Computed properties of SrMgLaIn (F-43m)

The starting structure is a calculated one from the Alexandria database (agm001399447).

The geometry is from r2SCAN (our DFT code, 500 eV cutoff) under symmetry constraints. Single-point runs followed with the hybrid HSE06 (our DFT code). Values from PBEsol (our DFT code) and the machine-learned potential PET-OMAD-S follow a separate relaxation.

Computing times, on virtual CPUs of a shared AMD EPYC server
Method | k-points | One run
r2SCAN (our DFT code) | 8×8×8 | 32 s on 1 CPU
r2SCAN (VASP) | 8×8×8 | not given
PBEsol (our DFT code) | 8×8×8 | 25 s on 1 CPU
r2SCAN+rVV10 (our DFT code) | 8×8×8 | 24 s on 1 CPU
OFR2 (VASP) | 8×8×8 | not given
HSE06 (our DFT code) | 8×8×8 | 2 min on 6 CPUs
HSE03 (our DFT code) | 8×8×8 | 1.8 min on 6 CPUs
PET-OMAD-S | n/a | under 1 s on 1 CPU
One run is the wall time to compute the 4-atom cell from scratch, at fixed geometry with those k-points, plus any analysis of its bands, orbitals and charges, which differs between methods.

The Fermi velocity is from interpolated bands, which at times puts it 10 to 20% too low. HSE06 tends to make a metal's bands too wide and its moments too large, so a GGA is often nearer to measurement. The density of states is a broadened average over interpolated bands, and can be 20% or more from the value at the Fermi level itself.

The crystal is cubic, F-43m (No. 216), with a = 8.051 Å. Its sites are Mg 4c (1/4, 1/4, 1/4); Sr 4a (0, 0, 0); In 4d (1/4, 1/4, 3/4); La 4b (0, 0, 1/2).

At 0 K, PBEsol finds no imaginary vibration at the zone centre.

Formation energy (eV/atom): r2SCAN gives −0.361, PBEsol gives −0.293, PET-OMAD-S gives −0.309
Volume per atom (Å³): r2SCAN gives 32.61, PBEsol gives 31.13, PET-OMAD-S gives 30.93
Bulk modulus (GPa): PBEsol gives 36, PET-OMAD-S gives 35
Density of states at E_F (states/eV per atom): r2SCAN gives 0.63, HSE06 gives 0.52, PBEsol gives 0.70
Shear modulus (GPa): PBEsol gives 21, PET-OMAD-S gives 17
Debye temperature from elasticity (K): PBEsol gives 220, PET-OMAD-S gives 197
Highest phonon at Γ (cm⁻¹): PBEsol gives 176, PET-OMAD-S gives 172
Mean Fermi velocity (10⁵ m/s): r2SCAN gives 3.6, HSE06 gives 4.1, PBEsol gives 3.0

It has no band gap in r2SCAN. It has none in HSE06 or HSE03 either.